Relaxed structures: Ta4FeCo

In Ta4FeCo, every Fe atom was replaced by Mn, Ni or Ru. Each began in the structure of Ta4FeCo, and the atoms and the lattice relaxed within its symmetry.

Ta4FeCo (I422), relaxed in PBEsol (our DFT code):
{"group": "I422", "cell": {"a": 6.027, "c": 4.998}, "sites": [["Co", "2b", 0, 0, 0.5], ["Fe", "2a", 0, 0, 0], ["Ta", "8j", 0.1626, 0.3374, 0.75]]}

Ta4FeCo (I422), relaxed in optB88-vdW (VASP):
{"group": "I422", "cell": {"a": 6.075, "c": 5.058}, "sites": [["Co", "2b", 0, 0, 0.5], ["Fe", "2a", 0, 0, 0], ["Ta", "8j", 0.1625, 0.3375, 0.75]]}

Ta4FeCo (I422), relaxed in SG4 (VASP):
{"group": "I422", "cell": {"a": 6.034, "c": 5.003}, "sites": [["Co", "2b", 0, 0, 0.5], ["Fe", "2a", 0, 0, 0], ["Ta", "8j", 0.1627, 0.3373, 0.75]]}

Ta4MnCo (I422), relaxed in optB88-vdW (VASP):
{"group": "I422", "cell": {"a": 6.065, "c": 5.132}, "sites": [["Co", "2b", 0, 0, 0.5], ["Mn", "2a", 0, 0, 0], ["Ta", "8j", 0.1644, 0.3356, 0.75]]}

Ta4MnCo (I422), relaxed in SG4 (VASP):
{"group": "I422", "cell": {"a": 6.035, "c": 5.061}, "sites": [["Co", "2b", 0, 0, 0.5], ["Mn", "2a", 0, 0, 0], ["Ta", "8j", 0.1642, 0.3358, 0.75]]}

Ta4MnCo (I422), relaxed in r2SCAN (our DFT code):
{"group": "I422", "cell": {"a": 6.036, "c": 5.129}, "sites": [["Co", "2b", 0, 0, 0.5], ["Mn", "2a", 0, 0, 0], ["Ta", "8j", 0.1653, 0.3347, 0.75]]}

Ta4MnCo (I422), relaxed in HSE06 (our DFT code):
{"group": "I422", "cell": {"a": 5.984, "c": 5.207}, "sites": [["Co", "2b", 0, 0, 0.5], ["Mn", "2a", 0, 0, 0], ["Ta", "8j", 0.1673, 0.3327, 0.75]]}

Ta4NiCo (I422), relaxed in PBEsol (our DFT code):
{"group": "I422", "cell": {"a": 6.11, "c": 4.865}, "sites": [["Co", "2b", 0, 0, 0.5], ["Ni", "2a", 0, 0, 0], ["Ta", "8j", 0.1599, 0.3401, 0.75]]}

Ta4NiCo (I422), relaxed in optB88-vdW (VASP):
{"group": "I422", "cell": {"a": 6.165, "c": 4.914}, "sites": [["Co", "2b", 0, 0, 0.5], ["Ni", "2a", 0, 0, 0], ["Ta", "8j", 0.1595, 0.3405, 0.75]]}

Ta4NiCo (I422), relaxed in SG4 (VASP):
{"group": "I422", "cell": {"a": 6.117, "c": 4.87}, "sites": [["Co", "2b", 0, 0, 0.5], ["Ni", "2a", 0, 0, 0], ["Ta", "8j", 0.1599, 0.3401, 0.75]]}

Ta4NiCo (I422), relaxed in HSE06 (our DFT code):
{"group": "I422", "cell": {"a": 6.114, "c": 4.924}, "sites": [["Co", "2b", 0, 0, 0.5], ["Ni", "2a", 0, 0, 0], ["Ta", "8j", 0.1605, 0.3395, 0.75]]}

Ta4RuCo (I422), relaxed in optB88-vdW (VASP):
{"group": "I422", "cell": {"a": 6.19, "c": 5.142}, "sites": [["Co", "2b", 0, 0, 0.5], ["Ru", "2a", 0, 0, 0], ["Ta", "8j", 0.1599, 0.3401, 0.75]]}

Ta4RuCo (I422), relaxed in SG4 (VASP):
{"group": "I422", "cell": {"a": 6.147, "c": 5.085}, "sites": [["Co", "2b", 0, 0, 0.5], ["Ru", "2a", 0, 0, 0], ["Ta", "8j", 0.1603, 0.3397, 0.75]]}

Ta4RuCo (I422), relaxed in r2SCAN (our DFT code):
{"group": "I422", "cell": {"a": 6.157, "c": 5.132}, "sites": [["Co", "2b", 0, 0, 0.5], ["Ru", "2a", 0, 0, 0], ["Ta", "8j", 0.1608, 0.3392, 0.75]]}

Ta4RuCo (I422), relaxed in HSE06 (our DFT code):
{"group": "I422", "cell": {"a": 6.127, "c": 5.156}, "sites": [["Co", "2b", 0, 0, 0.5], ["Ru", "2a", 0, 0, 0], ["Ta", "8j", 0.1611, 0.3389, 0.75]]}
